CuYS2 (P-4m2)

CuYS2 was built from CuInS2 (P-4m2) by replacing In by Y.

How was it computed?
The geometry is from r2SCAN (VASP, 500 eV cutoff) under symmetry constraints. Single-point runs followed with the hybrid HSE06 (VASP). Values from PBEsol (VASP) follow a separate relaxation.

Computing times, on virtual CPUs of a shared Intel Xeon server
Method | k-points | One run
r2SCAN (VASP) | 8×8×6 | 4.4 min on 1 CPU
PBEsol (VASP) | 8×8×6 | 45 s on 1 CPU
MGGAC (VASP) | 8×8×6 | 5.4 min on 1 CPU
LAK (VASP) | 8×8×6 | 3.4 min on 2 CPUs
r2SCANh (VASP) | 4×4×3 | 3.9 min on 2 CPUs
HSE06 (VASP) | 4×4×3 | 4.2 min on 2 CPUs
RPA@r2SCAN (VASP) | n/a | 59 min on 16 CPUs
HSE06+BSE (VASP) | 8×8×6 | 19 min on 16 CPUs
One run is the wall time to compute the 4-atom cell from scratch, at fixed geometry with those k-points, plus any analysis of its bands, orbitals and charges, which differs between methods. The time of a method with +BSE in its name includes its semilocal bands and screening, but not the run whose gap it borrows. The RPA's time for a cell covers about twenty starts of its program, on the primitive cell and several k-meshes, which count as one run.

A machine-learned potential finds that this structure, once disturbed, distorts and gains at least 145 meV per atom. The formation energy's elemental references include the S8 molecule. Optical values are for the mean permittivity over polarisations, from direct transitions, broadened by 0.1 eV or more, and lack excitons, local fields and phonons. They have a k-mesh of their own (22×22×16), which can leave them a few per cent off. For HSE06 they come from its own bands, often on a coarser mesh. The onset of absorption is not the band gap. In tests on known crystals, it was typically 23% too low in PBEsol and 8% too low in r2SCAN, but 9% too high with the hybrid HSE06. In tests on transparent crystals, the index at 589 nm was typically 11% too high in PBEsol and 6% too high in r2SCAN, and 3 or 4% off with the hybrid HSE06.

Where are the atoms?
The crystal is tetragonal, P-4m2 (No. 115), with a = 4.205 Å, c = 5.238 Å. Its sites are S 2g (0, 1/2, 0.208); Cu 1a (0, 0, 0); Y 1c (1/2, 1/2, 1/2).

What does the calculation predict?
Property | Method and value
Band gap (eV) | r2SCAN gives 1.61, HSE06 gives 2.50, PBEsol gives 1.22
Formation energy (eV/atom) | r2SCAN gives −1.406, PBEsol gives −1.205
Volume per atom (Å³) | r2SCAN gives 23.15, PBEsol gives 22.42
Onset of strong absorption (10 per μm), in eV | r2SCAN gives 2.51, HSE06 gives 3.38, PBEsol gives 2.23
Reflectance at 589 nm (%) | r2SCAN gives 27.0, HSE06 gives 18.9, PBEsol gives 32.9

In r2SCAN the gap is indirect; the valence edge is mainly Cu d and S p; the conduction edge is mainly Y d, Cu s and S s. Local-orbital vdW-DF2 in the program SIESTA disagrees on the volume per atom, giving 25.62 Å³. Excitons were added by the Bethe-Salpeter equation (HSE06+BSE, in VASP), on r2SCAN bands moved rigidly to the gap of HSE06. The equation's k-mesh and limited bands can put its refractive index 5% off, or 10% near the absorption edge. HSE06's gap is often 1 to 3 eV too narrow in a wide-gap crystal, and about 1 eV in a thin film, which puts the excitons too low by as much, and an index up to 15% too high. In HSE06+BSE, the mean refractive index at 589 nm is 2.94.

What has been measured?
A sample of this composition has been made, with a cell that fits Pnma (Lauxmann-Melchinger, 2006).

What is known of its stability?
At 0 K, PBEsol finds it unstable against strain, though local-orbital vdW-DF2 in the program SIESTA finds no imaginary vibration at the zone centre. The RPA's numerical error is about 5 meV per atom in a crystal with a clear gap and 15 in one without, or at times three times that, so it doesn't resolve smaller differences. In RPA@r2SCAN (VASP), at the r2SCAN geometry, this crystal's formation energy from the elements is −1.456 eV/atom.